Computed properties of La3In2Ga2 (C2/m)

The starting structure is a calculated one from the Alexandria database (agm005557431).

Method
We optimised the atoms and lattice with plane-wave r2SCAN in our DFT code, keeping the symmetry. We then ran the hybrid HSE06 (our DFT code) on the result. For comparison we relaxed it with PBEsol (our DFT code) and the machine-learned potential PET-OMat-S.

Computing times, on virtual CPUs of a shared AMD EPYC server
Method | k-points | One run
r2SCAN (our DFT code) | 9×9×5 | 70 s on 2 CPUs
r2SCAN (VASP) | 9×9×5 | not given
PBEsol (our DFT code) | 9×9×5 | 93 s on 1 CPU
r2SCAN+SOC (our DFT code) | 9×9×5 | 75 s on 4 CPUs
HSE06 (our DFT code) | 9×9×5 | 63 s on 12 CPUs
HSE12 (our DFT code) | 9×9×5 | 80 s on 12 CPUs
PET-OMat-S | n/a | under 1 s on 1 CPU
One run is the wall time to compute the 7-atom cell from scratch, at fixed geometry with those k-points, plus any analysis of its bands, orbitals and charges, which differs between methods.

HSE06 tends to make a metal's bands too wide and its moments too large, so a GGA is often nearer to measurement. The density of states is a broadened average over interpolated bands, and can be 20% or more from the value at the Fermi level itself.

Properties
Property | Method and value
Formation energy (eV/atom) | r2SCAN gives −0.685, PBEsol gives −0.567, PET-OMat-S gives −0.574
Volume per atom (Å³) | r2SCAN gives 28.89, PBEsol gives 27.61, PET-OMat-S gives 28.99
Bulk modulus (GPa) | PBEsol gives 55, PET-OMat-S gives 48
Density of states at E_F (states/eV per atom) | r2SCAN gives 0.72, HSE06 gives 0.61, PBEsol gives 0.81
Shear modulus (GPa) | PBEsol gives 28, PET-OMat-S gives 25
Debye temperature from elasticity (K) | PBEsol gives 223, PET-OMat-S gives 214
Highest phonon at Γ (cm⁻¹) | PBEsol gives 227, PET-OMat-S gives 216

It has no band gap in r2SCAN. It has none in HSE06 or HSE12 either.

Stability
At 0 K, PBEsol finds no imaginary vibration at the zone centre, though PET-OMat-S finds a vibration that is very soft or unstable.

Structure
The crystal is monoclinic (C2/m). Its primitive cell in POSCAR format:
La3In2Ga2
1.0
6.0566 -2.12 -0.0399
6.0566 2.12 -0.0399
-3.5543 0 7.8977
Ga In La
2 2 3
Direct
0.3104 0.3104 0.0564
0.6896 0.6896 0.9436
0.469 0.469 0.665
0.531 0.531 0.335
0 0 0
0.1929 0.1929 0.6541
0.8071 0.8071 0.3459